Relaxed structures from a DFT study of Ti on Hf's site in HfO2 (Pca21)

They can include metastable forms and reference structures, such as a clean host or a free molecule. Learned potentials proposed many of the starting structures, and made any amorphous part.

A periodic cell (Hf31O64Ti, charge +1, net moment 1 μB), relaxed in HSE06:
96
Lattice="10.4923 0 0 5.2462 -10.0601 0 5.2462 0 -10.1175" pbc="T T T"
Hf 15.906 -8.88 -10.101
Hf 18.515 -6.203 -10.064
Hf 13.324 -6.091 -10.074
Hf 10.664 -3.855 -10.104
Hf 15.929 -3.837 -10.115
Hf 8.026 -1.168 -10.102
Hf 13.277 -1.176 -10.116
Ti 10.636 -8.968 -10.027
O 14.532 -9.87 -8.856
O 19.831 -9.838 -8.906
O 6.649 -0.169 -8.867
O 11.913 -5.196 -8.827
O 17.167 -5.212 -8.849
O 9.3 -4.852 -8.842
O 14.537 -4.822 -8.841
O 11.922 -0.163 -8.849
O 11.168 -7.931 -8.368
O 16.445 -7.871 -8.315
O 8.576 -7.193 -8.296
O 13.813 -7.19 -8.319
O 5.967 -2.854 -8.308
O 11.205 -2.839 -8.322
O 8.576 -2.165 -8.313
O 13.823 -2.139 -8.295
Hf 12.934 -8.876 -7.593
Hf 18.192 -8.872 -7.574
Hf 10.339 -6.224 -7.577
Hf 15.565 -6.204 -7.56
Hf 7.713 -3.85 -7.564
Hf 12.94 -3.826 -7.553
Hf 5.091 -1.169 -7.592
Hf 10.322 -1.166 -7.579
O 9.086 -9.875 -6.346
O 14.323 -9.866 -6.328
O 6.454 -5.216 -6.318
O 11.699 -5.211 -6.308
O 9.082 -4.854 -6.316
O 14.319 -4.843 -6.311
O 6.465 -0.187 -6.327
O 11.705 -0.188 -6.317
O 7.154 -7.894 -5.784
O 12.392 -7.874 -5.804
O 9.779 -7.213 -5.783
O 15.023 -7.204 -5.777
O 7.162 -2.863 -5.767
O 12.396 -2.855 -5.772
O 4.539 -2.171 -5.787
O 9.781 -2.175 -5.788
Hf 10.667 -8.89 -5.055
Hf 15.894 -8.895 -5.061
Hf 8.038 -6.21 -5.052
Hf 5.409 -3.854 -5.051
Hf 8.041 -1.17 -5.053
Hf 13.29 -1.181 -5.067
Hf 13.278 -6.203 -5.042
Hf 10.652 -3.855 -5.035
O 9.262 -9.871 -3.8
O 14.524 -9.873 -3.792
O 6.647 -5.225 -3.785
O 11.901 -5.224 -3.779
O 9.272 -4.857 -3.785
O 14.53 -4.849 -3.78
O 6.649 -0.194 -3.791
O 11.896 -0.214 -3.783
O 5.979 -7.891 -3.274
O 11.202 -7.887 -3.252
O 3.328 -2.182 -3.26
O 8.581 -2.174 -3.251
O 8.572 -7.216 -3.248
O 13.844 -7.211 -3.229
O 5.95 -2.862 -3.242
O 11.196 -2.868 -3.225
Hf 7.688 -8.917 -2.58
Hf 12.95 -8.898 -2.52
Hf 5.107 -6.218 -2.544
Hf 10.319 -6.21 -2.524
Hf 7.7 -3.85 -2.533
Hf 12.946 -3.869 -2.52
Hf 5.064 -1.183 -2.527
Hf 10.309 -1.16 -2.496
O 9.02 -9.859 -1.258
O 14.284 -9.907 -1.264
O 9.103 -4.81 -1.256
O 6.417 -0.176 -1.257
O 6.48 -5.245 -1.245
O 11.702 -5.228 -1.247
O 3.85 -4.944 -1.246
O 1.135 -0.088 -1.211
O 12.432 -7.875 -0.714
O 7.098 -7.846 -0.685
O 4.74 -7.403 -0.692
O 9.72 -7.219 -0.721
O 7.161 -2.865 -0.725
O 1.923 -2.849 -0.734
O 4.523 -2.186 -0.733
O 9.789 -2.168 -0.702

A periodic cell (Hf31O64Ti, charge +2), relaxed in DD-RSH-CAM:
96
Lattice="10.4923 0 0 5.2462 -10.0601 0 5.2462 0 -10.1175" pbc="T T T"
Hf 15.907 -8.872 -10.099
Hf 13.317 -6.084 -10.065
Hf 10.653 -3.867 -10.088
Hf 15.883 -3.803 -10.092
Hf 8.066 -1.198 -10.113
Hf 13.266 -1.174 -10.099
Hf 18.361 -6.131 -10.009
Ti 10.691 -9.19 -9.906
O 14.547 -9.878 -8.856
O 19.85 -9.922 -8.855
O 6.662 -0.2 -8.862
O 11.875 -5.218 -8.83
O 17.104 -5.163 -8.801
O 9.252 -4.849 -8.837
O 14.502 -4.83 -8.835
O 11.935 -0.135 -8.838
O 11.181 -7.975 -8.38
O 16.467 -7.813 -8.37
O 8.626 -7.249 -8.427
O 13.808 -7.202 -8.335
O 5.952 -2.843 -8.294
O 11.192 -2.84 -8.33
O 8.577 -2.162 -8.313
O 13.809 -2.168 -8.295
Hf 12.94 -8.867 -7.568
Hf 18.187 -8.858 -7.562
Hf 10.318 -6.241 -7.59
Hf 10.317 -1.173 -7.558
Hf 15.537 -6.198 -7.536
Hf 7.705 -3.82 -7.532
Hf 12.907 -3.836 -7.543
Hf 5.065 -1.218 -7.512
O 9.05 -9.892 -6.327
O 14.308 -9.879 -6.316
O 6.431 -5.195 -6.303
O 11.669 -5.212 -6.301
O 9.061 -4.877 -6.316
O 14.289 -4.851 -6.301
O 6.447 -0.17 -6.32
O 11.683 -0.172 -6.307
O 17.615 -7.851 -5.856
O 12.376 -7.856 -5.814
O 9.742 -7.246 -5.839
O 14.992 -7.213 -5.792
O 7.139 -2.829 -5.774
O 12.37 -2.846 -5.781
O 4.504 -2.183 -5.763
O 9.757 -2.193 -5.79
Hf 15.891 -8.879 -5.059
Hf 8.031 -6.217 -5.053
Hf 10.659 -8.881 -5.047
Hf 13.264 -6.204 -5.023
Hf 10.645 -3.855 -5.024
Hf 5.406 -3.842 -5.043
Hf 8.038 -1.162 -5.032
Hf 13.261 -1.186 -5.046
O 9.264 -9.877 -3.796
O 14.533 -9.87 -3.775
O 6.661 -5.194 -3.792
O 11.913 -5.207 -3.758
O 9.275 -4.861 -3.779
O 14.534 -4.83 -3.778
O 6.65 -0.174 -3.788
O 11.898 -0.192 -3.769
O 6.046 -7.842 -3.373
O 11.232 -7.854 -3.276
O 8.598 -7.236 -3.283
O 5.966 -2.84 -3.257
O 13.907 -7.226 -3.221
O 11.215 -2.852 -3.222
O 3.328 -2.187 -3.25
O 8.595 -2.156 -3.236
Hf 7.706 -8.922 -2.587
Hf 5.167 -6.173 -2.625
Hf 12.957 -8.882 -2.513
Hf 10.303 -6.21 -2.518
Hf 12.944 -3.866 -2.494
Hf 7.701 -3.819 -2.512
Hf 5.072 -1.178 -2.526
Hf 10.319 -1.152 -2.494
O 9.042 -9.876 -1.262
O 6.467 -5.179 -1.266
O 6.438 -0.162 -1.252
O 14.338 -9.833 -1.203
O 11.642 -5.199 -1.222
O 3.838 -5.111 -1.232
O 9.082 -4.807 -1.244
O 1.194 -0.137 -1.193
O 6.91 -7.746 -0.769
O 5.491 -7.557 -0.837
O 9.655 -7.251 -0.754
O 4.506 -2.235 -0.768
O 12.445 -7.831 -0.747
O 1.922 -2.88 -0.702
O 7.15 -2.841 -0.717
O 9.778 -2.14 -0.709

A periodic cell (Hf31O64Ti), relaxed in DD-RSH-CAM:
96
Lattice="10.4923 0 0 5.2462 -10.0601 0 5.2462 0 -10.1175" pbc="T T T"
Hf 15.905 -8.885 -10.1
Ti 10.721 -8.811 -10.064
Hf 13.278 -6.21 -10.088
Hf 18.525 -6.234 -10.069
Hf 10.668 -3.852 -10.094
Hf 15.906 -3.855 -10.102
Hf 8.019 -1.175 -10.087
O 19.855 -9.824 -8.927
O 14.547 -9.889 -8.85
O 11.925 -5.201 -8.83
O 17.168 -5.208 -8.844
O 9.306 -4.858 -8.837
O 14.542 -4.849 -8.836
O 6.679 -0.164 -8.841
O 11.935 -0.164 -8.845
O 11.194 -7.889 -8.396
O 16.455 -7.871 -8.321
O 8.572 -7.183 -8.275
O 13.83 -7.211 -8.308
O 5.974 -2.839 -8.326
O 11.22 -2.841 -8.32
O 8.593 -2.184 -8.316
O 13.843 -2.148 -8.317
Hf 12.948 -8.889 -7.584
Hf 18.206 -8.874 -7.579
Hf 10.334 -6.208 -7.567
Hf 15.569 -6.207 -7.561
Hf 7.705 -3.852 -7.565
Hf 12.956 -3.833 -7.565
Hf 10.333 -1.176 -7.57
Hf 5.092 -1.143 -7.615
O 9.081 -9.881 -6.348
O 14.322 -9.882 -6.328
O 6.446 -5.204 -6.311
O 11.696 -5.197 -6.31
O 9.074 -4.857 -6.312
O 14.315 -4.852 -6.306
O 6.455 -0.173 -6.322
O 11.705 -0.179 -6.309
O 7.155 -7.88 -5.791
O 12.385 -7.863 -5.818
O 9.778 -7.217 -5.786
O 15.021 -7.216 -5.781
O 7.159 -2.853 -5.782
O 12.401 -2.842 -5.786
O 4.536 -2.174 -5.8
O 9.781 -2.183 -5.795
Hf 10.662 -8.888 -5.041
Hf 15.913 -8.888 -5.045
Hf 8.038 -6.211 -5.039
Hf 13.284 -6.209 -5.037
Hf 5.411 -3.841 -5.041
Hf 10.665 -3.847 -5.029
Hf 8.045 -1.179 -5.047
Hf 13.297 -1.175 -5.048
O 9.287 -9.889 -3.796
O 14.537 -9.886 -3.807
O 6.664 -5.214 -3.777
O 11.918 -5.209 -3.781
O 9.291 -4.864 -3.784
O 14.544 -4.863 -3.777
O 6.665 -0.184 -3.792
O 11.916 -0.188 -3.758
O 5.963 -7.875 -3.269
O 11.204 -7.876 -3.268
O 5.962 -2.851 -3.254
O 3.342 -2.202 -3.273
O 8.59 -2.192 -3.269
O 8.569 -7.219 -3.242
O 13.836 -7.22 -3.241
O 11.21 -2.853 -3.245
Hf 7.668 -8.881 -2.484
Hf 12.945 -8.898 -2.514
Hf 5.086 -6.219 -2.514
Hf 10.317 -6.215 -2.51
Hf 12.943 -3.864 -2.506
Hf 7.703 -3.85 -2.51
Hf 5.061 -1.187 -2.515
Hf 10.313 -1.157 -2.491
O 9.035 -9.909 -1.259
O 14.257 -9.937 -1.309
O 11.683 -5.21 -1.25
O 9.062 -4.864 -1.251
O 6.412 -0.174 -1.258
O 6.44 -5.227 -1.242
O 3.821 -4.935 -1.243
O 1.116 -0.096 -1.197
O 7.125 -7.898 -0.674
O 12.396 -7.877 -0.728
O 4.577 -7.362 -0.667
O 9.756 -7.231 -0.732
O 1.902 -2.837 -0.74
O 7.15 -2.847 -0.731
O 4.513 -2.21 -0.74
O 9.77 -2.202 -0.733
Hf 8.053 -1.161 0

A periodic cell (Hf31O64Ti, charge -1, net moment 1 μB), relaxed in DD-RSH-CAM:
96
Lattice="10.4923 0 0 5.2462 -10.0601 0 5.2462 0 -10.1175" pbc="T T T"
Ti 10.711 -8.852 -10.055
Hf 15.897 -8.889 -10.108
Hf 13.266 -6.224 -10.1
Hf 18.559 -6.239 -10.101
Hf 15.91 -3.866 -10.098
Hf 10.659 -3.847 -10.1
Hf 8.007 -1.155 -10.114
Hf 13.3 -1.155 -10.11
O 14.517 -9.881 -8.856
O 19.764 -9.857 -8.873
O 11.895 -0.185 -8.857
O 11.919 -5.195 -8.843
O 17.163 -5.213 -8.843
O 9.295 -4.852 -8.84
O 14.537 -4.854 -8.84
O 6.649 -0.168 -8.845
O 11.226 -7.862 -8.286
O 16.456 -7.885 -8.317
O 8.576 -7.194 -8.286
O 13.84 -7.209 -8.313
O 5.961 -2.843 -8.315
O 11.207 -2.848 -8.31
O 8.578 -2.179 -8.313
O 13.833 -2.175 -8.314
Hf 12.927 -8.876 -7.582
Hf 18.204 -8.897 -7.597
Hf 10.332 -6.215 -7.568
Hf 15.574 -6.208 -7.575
Hf 7.699 -3.855 -7.573
Hf 12.952 -3.849 -7.57
Hf 10.314 -1.169 -7.585
Hf 5.073 -1.142 -7.61
O 9.083 -9.877 -6.325
O 14.323 -9.883 -6.329
O 6.447 -5.206 -6.311
O 11.697 -5.204 -6.311
O 14.319 -4.852 -6.312
O 9.067 -4.849 -6.305
O 6.45 -0.179 -6.317
O 11.708 -0.185 -6.33
O 7.163 -7.882 -5.794
O 12.409 -7.884 -5.769
O 9.786 -7.205 -5.768
O 15.028 -7.211 -5.787
O 7.157 -2.852 -5.779
O 12.404 -2.851 -5.778
O 4.536 -2.178 -5.791
O 9.783 -2.182 -5.792
Hf 15.917 -8.89 -5.061
Hf 10.665 -8.883 -5.038
Hf 8.038 -6.214 -5.034
Hf 13.292 -6.207 -5.038
Hf 5.411 -3.853 -5.037
Hf 10.663 -3.853 -5.033
Hf 8.049 -1.174 -5.047
Hf 13.295 -1.175 -5.048
O 9.291 -9.893 -3.794
O 14.542 -9.882 -3.805
O 6.677 -5.201 -3.781
O 11.917 -5.21 -3.784
O 9.296 -4.859 -3.78
O 14.545 -4.867 -3.774
O 6.673 -0.181 -3.788
O 11.911 -0.175 -3.797
O 5.96 -7.874 -3.28
O 13.825 -7.217 -3.255
O 5.96 -2.847 -3.253
O 3.337 -2.188 -3.259
O 8.59 -2.192 -3.27
O 11.2 -7.885 -3.249
O 8.579 -7.218 -3.247
O 11.206 -2.851 -3.243
Hf 7.668 -8.886 -2.487
Hf 12.956 -8.894 -2.509
Hf 5.069 -6.24 -2.476
Hf 10.318 -6.215 -2.509
Hf 7.702 -3.853 -2.508
Hf 12.943 -3.859 -2.507
Hf 5.072 -1.174 -2.512
Hf 10.331 -1.15 -2.491
O 9.076 -9.88 -1.263
O 14.283 -9.932 -1.303
O 11.694 -5.216 -1.258
O 9.061 -4.864 -1.253
O 1.225 -0.196 -1.254
O 6.434 -0.176 -1.261
O 6.44 -5.208 -1.249
O 3.825 -4.861 -1.249
O 7.149 -7.889 -0.723
O 12.389 -7.893 -0.72
O 4.515 -7.255 -0.715
O 9.775 -7.21 -0.72
O 1.911 -2.865 -0.716
O 7.149 -2.842 -0.729
O 4.519 -2.18 -0.729
O 9.776 -2.2 -0.726

A periodic cell (Hf31O64Ti, charge -2, net moment 2 μB), relaxed in DD-RSH-CAM:
96
Lattice="10.4923 0 0 5.2462 -10.0601 0 5.2462 0 -10.1175" pbc="T T T"
Ti 10.68 -8.887 -10.056
Hf 15.893 -8.885 -10.113
Hf 13.265 -6.22 -10.113
Hf 18.569 -6.227 -10.114
Hf 15.912 -3.864 -10.092
Hf 10.648 -3.836 -10.105
Hf 13.298 -1.157 -10.102
Hf 7.998 -1.142 -10.116
O 14.503 -9.879 -8.86
O 11.912 -5.201 -8.851
O 11.862 -0.2 -8.862
O 19.689 -9.91 -8.815
O 17.153 -5.218 -8.84
O 9.289 -4.851 -8.846
O 14.535 -4.856 -8.84
O 6.658 -0.251 -8.783
O 16.452 -7.896 -8.313
O 8.578 -7.198 -8.294
O 13.843 -7.22 -8.329
O 5.947 -2.872 -8.296
O 11.205 -2.857 -8.301
O 8.589 -2.196 -8.31
O 13.835 -2.209 -8.314
O 11.25 -7.854 -8.204
Hf 12.909 -8.887 -7.586
Hf 18.205 -8.91 -7.61
Hf 10.327 -6.219 -7.573
Hf 15.574 -6.213 -7.589
Hf 7.696 -3.858 -7.577
Hf 12.949 -3.86 -7.574
Hf 10.304 -1.175 -7.594
Hf 5.075 -1.145 -7.605
O 9.081 -9.874 -6.305
O 14.326 -9.891 -6.331
O 6.444 -5.211 -6.314
O 11.699 -5.209 -6.31
O 14.323 -4.855 -6.315
O 9.066 -4.847 -6.305
O 6.444 -0.178 -6.288
O 11.711 -0.19 -6.342
O 7.17 -7.883 -5.804
O 9.795 -7.198 -5.764
O 15.03 -7.211 -5.802
O 7.162 -2.851 -5.781
O 12.411 -2.858 -5.772
O 4.535 -2.18 -5.778
O 9.789 -2.177 -5.789
O 12.429 -7.897 -5.74
Hf 15.923 -8.89 -5.072
Hf 10.667 -8.879 -5.032
Hf 8.04 -6.213 -5.039
Hf 13.298 -6.209 -5.038
Hf 5.421 -3.851 -5.037
Hf 10.662 -3.848 -5.037
Hf 8.048 -1.174 -5.044
Hf 13.296 -1.174 -5.044
O 9.3 -9.898 -3.79
O 14.549 -9.874 -3.81
O 6.7 -5.178 -3.792
O 11.921 -5.205 -3.787
O 9.308 -4.855 -3.781
O 14.547 -4.86 -3.781
O 6.682 -0.176 -3.775
O 11.904 -0.165 -3.818
O 5.969 -7.854 -3.319
O 8.603 -7.221 -3.274
O 13.824 -7.213 -3.265
O 5.958 -2.836 -3.254
O 8.593 -2.188 -3.276
O 11.204 -7.884 -3.24
O 11.205 -2.847 -3.245
O 3.334 -2.177 -3.249
Hf 7.661 -8.874 -2.488
Hf 12.965 -8.892 -2.501
Hf 5.071 -6.24 -2.466
Hf 10.322 -6.211 -2.512
Hf 7.704 -3.84 -2.511
Hf 12.943 -3.847 -2.505
Hf 5.077 -1.164 -2.506
Hf 10.336 -1.144 -2.485
O 14.261 -9.971 -1.321
O 9.094 -9.848 -1.261
O 6.437 -5.168 -1.261
O 11.699 -5.213 -1.264
O 9.063 -4.858 -1.259
O 3.825 -4.798 -1.256
O 1.3 -0.263 -1.298
O 6.432 -0.17 -1.258
O 7.177 -7.804 -0.823
O 4.477 -7.149 -0.767
O 12.396 -7.896 -0.714
O 9.8 -7.188 -0.716
O 1.916 -2.878 -0.694
O 7.143 -2.836 -0.727
O 4.523 -2.154 -0.719
O 9.781 -2.206 -0.721

A periodic cell (Hf31O64Ti, charge +1, net moment 1 μB), relaxed in DD-RSH-CAM:
96
Lattice="10.4923 0 0 5.2462 -10.0601 0 5.2462 0 -10.1175" pbc="T T T"
Hf 15.908 -8.875 -10.095
Hf 18.516 -6.209 -10.057
Hf 13.338 -6.078 -10.059
Hf 10.665 -3.853 -10.095
Hf 15.932 -3.833 -10.11
Hf 8.025 -1.172 -10.093
Hf 13.271 -1.181 -10.11
Ti 10.626 -8.948 -10.02
O 14.537 -9.878 -8.856
O 19.839 -9.843 -8.911
O 6.659 -0.156 -8.866
O 11.925 -5.182 -8.821
O 17.179 -5.199 -8.844
O 9.313 -4.863 -8.837
O 14.55 -4.832 -8.838
O 11.93 -0.151 -8.846
O 11.177 -7.917 -8.38
O 16.453 -7.86 -8.323
O 8.582 -7.199 -8.3
O 13.823 -7.201 -8.328
O 5.979 -2.84 -8.321
O 11.215 -2.827 -8.331
O 8.585 -2.175 -8.322
O 13.832 -2.144 -8.303
Hf 12.934 -8.875 -7.584
Hf 18.19 -8.868 -7.565
Hf 10.338 -6.226 -7.566
Hf 15.569 -6.206 -7.551
Hf 7.714 -3.847 -7.554
Hf 5.092 -1.168 -7.589
Hf 10.322 -1.169 -7.573
Hf 12.942 -3.82 -7.545
O 9.077 -9.887 -6.348
O 14.316 -9.876 -6.324
O 6.444 -5.205 -6.312
O 11.689 -5.198 -6.304
O 9.072 -4.863 -6.31
O 14.309 -4.854 -6.308
O 6.455 -0.176 -6.326
O 11.694 -0.177 -6.316
O 7.142 -7.884 -5.79
O 12.379 -7.861 -5.817
O 9.769 -7.224 -5.792
O 15.014 -7.215 -5.786
O 7.151 -2.853 -5.775
O 12.387 -2.845 -5.782
O 4.528 -2.183 -5.801
O 9.771 -2.186 -5.8
Hf 15.893 -8.894 -5.052
Hf 13.29 -1.183 -5.062
Hf 10.665 -8.887 -5.049
Hf 8.036 -6.215 -5.045
Hf 13.278 -6.205 -5.033
Hf 5.407 -3.852 -5.042
Hf 10.649 -3.851 -5.026
Hf 8.04 -1.175 -5.048
O 9.269 -9.882 -3.798
O 14.532 -9.885 -3.79
O 6.655 -5.217 -3.779
O 11.911 -5.212 -3.779
O 9.279 -4.871 -3.781
O 14.536 -4.86 -3.779
O 6.656 -0.186 -3.792
O 11.903 -0.209 -3.784
O 5.989 -7.881 -3.273
O 11.21 -7.877 -3.266
O 8.584 -7.228 -3.258
O 5.961 -2.854 -3.251
O 3.339 -2.195 -3.274
O 8.591 -2.188 -3.263
O 13.851 -7.226 -3.239
O 11.207 -2.861 -3.234
Hf 7.695 -8.927 -2.591
Hf 12.944 -8.899 -2.511
Hf 5.097 -6.224 -2.531
Hf 10.327 -6.213 -2.515
Hf 12.949 -3.869 -2.513
Hf 7.703 -3.848 -2.527
Hf 5.064 -1.191 -2.519
Hf 10.309 -1.165 -2.486
O 9.007 -9.871 -1.257
O 14.261 -9.928 -1.271
O 9.102 -4.815 -1.255
O 6.402 -0.167 -1.257
O 6.481 -5.251 -1.238
O 11.699 -5.214 -1.246
O 3.846 -4.953 -1.24
O 1.12 -0.067 -1.214
O 12.416 -7.865 -0.725
O 7.123 -7.843 -0.689
O 4.713 -7.411 -0.696
O 9.721 -7.222 -0.728
O 7.151 -2.86 -0.737
O 1.91 -2.834 -0.747
O 4.516 -2.198 -0.742
O 9.78 -2.176 -0.709
